Relaxed structures: NaAgS

In NaAgS, every S atom was replaced by Se or Te. Each began in the structure of NaAgS, and the atoms and the lattice relaxed within its symmetry.

NaAgTe (Cmme), relaxed in PBEsol (VASP):
{"group": "Cmme", "cell": {"a": 7.795, "b": 9.478, "c": 4.969}, "sites": [["Ag", "4f", 0.25, 0.25, 0.5], ["Na", "4a", 0.25, 0, 0], ["Te", "4g", 0, 0.25, 0.853]]}

NaAgSe (Cmme), held on the lattice of NaAgS, relaxed in PBEsol (VASP):
{"group": "Cmme", "cell": {"a": 6.542, "b": 7.48, "c": 5.784}, "sites": [["Ag", "4f", 0.25, 0.25, 0.5], ["Na", "4a", 0.25, 0, 0], ["Se", "4g", 0, 0.25, 0.8059]]}
